Relaxed structures: TiNbO4

In TiNbO4, every Ti atom was replaced by Al or Fe. Each began in the structure of TiNbO4, and the atoms and the lattice relaxed within its symmetry.

TiNbO4 (Cmmm), relaxed in mBEEF (VASP):
{"group": "Cmmm", "cell": {"a": 6.635, "b": 6.782, "c": 2.952}, "sites": [["Nb", "2a", 0, 0, 0], ["O", "4g", 0.1971, 0.5, 0], ["O", "4j", 0, 0.2072, 0.5], ["Ti", "2c", 0, 0.5, 0.5]]}

TiNbO4 (Cmmm), relaxed in LDA (SIESTA):
{"group": "Cmmm", "cell": {"a": 6.578, "b": 6.709, "c": 2.937}, "sites": [["Nb", "2a", 0, 0, 0], ["O", "4g", 0.196, 0.5, 0], ["O", "4j", 0, 0.2072, 0.5], ["Ti", "2c", 0, 0.5, 0.5]]}

AlNbO4 (Cmmm), unstable to distortion according to a learned potential, relaxed in mBEEF (VASP):
{"group": "Cmmm", "cell": {"a": 6.37, "b": 6.514, "c": 2.973}, "sites": [["Al", "2c", 0, 0.5, 0.5], ["Nb", "2a", 0, 0, 0], ["O", "4g", 0.1918, 0.5, 0], ["O", "4j", 0, 0.2004, 0.5]]}

FeNbO4 (Cmmm), spin-polarized, not the ground state, relaxed in r2SCAN (our DFT code):
{"group": "Cmmm", "cell": {"a": 6.534, "b": 6.693, "c": 3.051}, "sites": [["Fe", "2c", 0, 0.5, 0.5], ["Nb", "2a", 0, 0, 0], ["O", "4g", 0.1992, 0.5, 0], ["O", "4j", 0, 0.1931, 0.5]]}

FeNbO4 (Cmmm), spin-polarized, not the ground state, relaxed in mBEEF (VASP):
{"group": "Cmmm", "cell": {"a": 6.539, "b": 6.727, "c": 3.042}, "sites": [["Fe", "2c", 0, 0.5, 0.5], ["Nb", "2a", 0, 0, 0], ["O", "4g", 0.1998, 0.5, 0], ["O", "4j", 0, 0.1911, 0.5]]}

FeNbO4 (Cmmm), spin-polarized, not the ground state, relaxed in HSE06 (our DFT code):
{"group": "Cmmm", "cell": {"a": 6.511, "b": 6.7, "c": 3.043}, "sites": [["Fe", "2c", 0, 0.5, 0.5], ["Nb", "2a", 0, 0, 0], ["O", "4g", 0.1997, 0.5, 0], ["O", "4j", 0, 0.1911, 0.5]]}

FeNbO4 (Cmmm), spin-polarized, not the ground state, relaxed in LDA (SIESTA):
{"group": "Cmmm", "cell": {"a": 6.462, "b": 6.63, "c": 3.0}, "sites": [["Fe", "2c", 0, 0.5, 0.5], ["Nb", "2a", 0, 0, 0], ["O", "4g", 0.1957, 0.5, 0], ["O", "4j", 0, 0.1955, 0.5]]}

AlNbO4 (Cmmm), held on the lattice of TiNbO4, relaxed in r2SCAN (our DFT code):
{"group": "Cmmm", "cell": {"a": 6.634, "b": 6.769, "c": 2.968}, "sites": [["Al", "2c", 0, 0.5, 0.5], ["Nb", "2a", 0, 0, 0], ["O", "4g", 0.1919, 0.5, 0], ["O", "4j", 0, 0.1959, 0.5]]}

AlNbO4 (Cmmm), held on the lattice of TiNbO4, relaxed in PBEsol (our DFT code):
{"group": "Cmmm", "cell": {"a": 6.621, "b": 6.758, "c": 2.952}, "sites": [["Al", "2c", 0, 0.5, 0.5], ["Nb", "2a", 0, 0, 0], ["O", "4g", 0.1926, 0.5, 0], ["O", "4j", 0, 0.1962, 0.5]]}

AlNbO4 (Cmmm), held on the lattice of TiNbO4, relaxed in mBEEF (VASP):
{"group": "Cmmm", "cell": {"a": 6.635, "b": 6.783, "c": 2.952}, "sites": [["Al", "2c", 0, 0.5, 0.5], ["Nb", "2a", 0, 0, 0], ["O", "4g", 0.1914, 0.5, 0], ["O", "4j", 0, 0.1942, 0.5]]}

AlNbO4 (Cmmm), held on the lattice of TiNbO4, relaxed in HSE06 (our DFT code):
{"group": "Cmmm", "cell": {"a": 6.615, "b": 6.784, "c": 2.929}, "sites": [["Al", "2c", 0, 0.5, 0.5], ["Nb", "2a", 0, 0, 0], ["O", "4g", 0.1921, 0.5, 0], ["O", "4j", 0, 0.1941, 0.5]]}

AlNbO4 (Cmmm), held on the lattice of TiNbO4, relaxed in LDA (SIESTA):
{"group": "Cmmm", "cell": {"a": 6.579, "b": 6.71, "c": 2.937}, "sites": [["Al", "2c", 0, 0.5, 0.5], ["Nb", "2a", 0, 0, 0], ["O", "4g", 0.1925, 0.5, 0], ["O", "4j", 0, 0.1977, 0.5]]}
